Relaxed structures: LaZrCo2Si2

Biaxial strain was applied to LaZrCo2Si2 in the (0001) plane. Positive strain is tensile. Indices refer to the conventional cell of the ordered crystal (P-3m1). The atoms and the rest of the lattice relaxed, so that the only stress is the imposed one.

LaZrCo2Si2 (P-3m1), relaxed in HSE12s+SOC (our DFT code):
{"group": "P-3m1", "cell": {"a": 4.203, "c": 7.204}, "sites": [["Co", "2d", "1/3", "2/3", 0.3291], ["La", "1a", 0, 0, 0], ["Si", "2d", "1/3", "2/3", 0.7084], ["Zr", "1b", 0, 0, 0.5]]}

LaZrCo2Si2 (P-3m1), relaxed in vdW-DF2 (SIESTA):
{"group": "P-3m1", "cell": {"a": 4.21, "c": 7.352}, "sites": [["Co", "2d", "1/3", "2/3", 0.3299], ["La", "1a", 0, 0, 0], ["Si", "2d", "1/3", "2/3", 0.7084], ["Zr", "1b", 0, 0, 0.5]]}

LaZrCo2Si2 (P-3m1), -1% biaxial strain in the (0001) plane, relaxed in r2SCAN (our DFT code):
{"group": "P-3m1", "cell": {"a": 4.107, "c": 7.185}, "sites": [["Co", "2d", "1/3", "2/3", 0.3471], ["La", "1a", 0, 0, 0], ["Si", "2d", "1/3", "2/3", 0.7083], ["Zr", "1b", 0, 0, 0.5]]}

LaZrCo2Si2 (P-3m1), -1% biaxial strain in the (0001) plane, relaxed in PBEsol (our DFT code):
{"group": "P-3m1", "cell": {"a": 4.078, "c": 7.091}, "sites": [["Co", "2d", "1/3", "2/3", 0.3424], ["La", "1a", 0, 0, 0], ["Si", "2d", "1/3", "2/3", 0.7103], ["Zr", "1b", 0, 0, 0.5]]}

LaZrCo2Si2 (P-3m1), -1% biaxial strain in the (0001) plane, relaxed in HSE12s+SOC (our DFT code):
{"group": "P-3m1", "cell": {"a": 4.161, "c": 7.26}, "sites": [["Co", "2d", "1/3", "2/3", 0.3275], ["La", "1a", 0, 0, 0], ["Si", "2d", "1/3", "2/3", 0.7085], ["Zr", "1b", 0, 0, 0.5]]}

LaZrCo2Si2 (P-3m1), -2% biaxial strain in the (0001) plane, relaxed in r2SCAN (our DFT code) (doubtful: two programs disagree under PBEsol):
{"group": "P-3m1", "cell": {"a": 4.065, "c": 7.264}, "sites": [["Co", "2d", "1/3", "2/3", 0.3367], ["La", "1a", 0, 0, 0], ["Si", "2d", "1/3", "2/3", 0.7082], ["Zr", "1b", 0, 0, 0.5]]}

LaZrCo2Si2 (P-3m1), -2% biaxial strain in the (0001) plane, relaxed in PBEsol (our DFT code) (doubtful: two programs disagree under PBEsol):
{"group": "P-3m1", "cell": {"a": 4.037, "c": 7.172}, "sites": [["Co", "2d", "1/3", "2/3", 0.3321], ["La", "1a", 0, 0, 0], ["Si", "2d", "1/3", "2/3", 0.7103], ["Zr", "1b", 0, 0, 0.5]]}

LaZrCo2Si2 (P-3m1), -2% biaxial strain in the (0001) plane, relaxed in HSE12s+SOC (our DFT code):
{"group": "P-3m1", "cell": {"a": 4.119, "c": 7.316}, "sites": [["Co", "2d", "1/3", "2/3", 0.3261], ["La", "1a", 0, 0, 0], ["Si", "2d", "1/3", "2/3", 0.7087], ["Zr", "1b", 0, 0, 0.5]]}

LaZrCo2Si2 (P-3m1), -3% biaxial strain in the (0001) plane, relaxed in r2SCAN (our DFT code) (doubtful: two programs disagree under PBEsol):
{"group": "P-3m1", "cell": {"a": 4.024, "c": 7.348}, "sites": [["Co", "2d", "1/3", "2/3", 0.3295], ["La", "1a", 0, 0, 0], ["Si", "2d", "1/3", "2/3", 0.7094], ["Zr", "1b", 0, 0, 0.5]]}

LaZrCo2Si2 (P-3m1), -3% biaxial strain in the (0001) plane, relaxed in PBEsol (our DFT code) (doubtful: two programs disagree under PBEsol):
{"group": "P-3m1", "cell": {"a": 3.996, "c": 7.262}, "sites": [["Co", "2d", "1/3", "2/3", 0.3242], ["La", "1a", 0, 0, 0], ["Si", "2d", "1/3", "2/3", 0.7113], ["Zr", "1b", 0, 0, 0.5]]}

LaZrCo2Si2 (P-3m1), -3% biaxial strain in the (0001) plane, relaxed in HSE06 (our DFT code):
{"group": "P-3m1", "cell": {"a": 3.992, "c": 7.341}, "sites": [["Co", "2d", "1/3", "2/3", 0.3261], ["La", "1a", 0, 0, 0], ["Si", "2d", "1/3", "2/3", 0.7083], ["Zr", "1b", 0, 0, 0.5]]}

LaZrCo2Si2 (P-3m1), -3% biaxial strain in the (0001) plane, relaxed in HSE12s+SOC (our DFT code):
{"group": "P-3m1", "cell": {"a": 4.077, "c": 7.378}, "sites": [["Co", "2d", "1/3", "2/3", 0.3246], ["La", "1a", 0, 0, 0], ["Si", "2d", "1/3", "2/3", 0.709], ["Zr", "1b", 0, 0, 0.5]]}

LaZrCo2Si2 (P-3m1), -3% biaxial strain in the (0001) plane, relaxed in vdW-DF2 (SIESTA):
{"group": "P-3m1", "cell": {"a": 4.084, "c": 7.636}, "sites": [["Co", "2d", "1/3", "2/3", 0.3141], ["La", "1a", 0, 0, 0], ["Si", "2d", "1/3", "2/3", 0.7127], ["Zr", "1b", 0, 0, 0.5]]}

LaZrCo2Si2 (P-3m1), -3% biaxial strain in the (0001) plane, other dimensions held, relaxed in r2SCAN (our DFT code) (doubtful: two programs disagree under PBEsol):
{"group": "P-3m1", "cell": {"a": 4.024, "c": 7.123}, "sites": [["Co", "2d", "1/3", "2/3", 0.3328], ["La", "1a", 0, 0, 0], ["Si", "2d", "1/3", "2/3", 0.7102], ["Zr", "1b", 0, 0, 0.5]]}

LaZrCo2Si2 (P-3m1), -3% biaxial strain in the (0001) plane, other dimensions held, relaxed in PBEsol (our DFT code) (doubtful: two programs disagree under PBEsol):
{"group": "P-3m1", "cell": {"a": 3.996, "c": 7.026}, "sites": [["Co", "2d", "1/3", "2/3", 0.3268], ["La", "1a", 0, 0, 0], ["Si", "2d", "1/3", "2/3", 0.7122], ["Zr", "1b", 0, 0, 0.5]]}

LaZrCo2Si2 (P-3m1), -3% biaxial strain in the (0001) plane, other dimensions held, relaxed in HSE12s+SOC (our DFT code):
{"group": "P-3m1", "cell": {"a": 4.077, "c": 7.206}, "sites": [["Co", "2d", "1/3", "2/3", 0.324], ["La", "1a", 0, 0, 0], ["Si", "2d", "1/3", "2/3", 0.7093], ["Zr", "1b", 0, 0, 0.5]]}
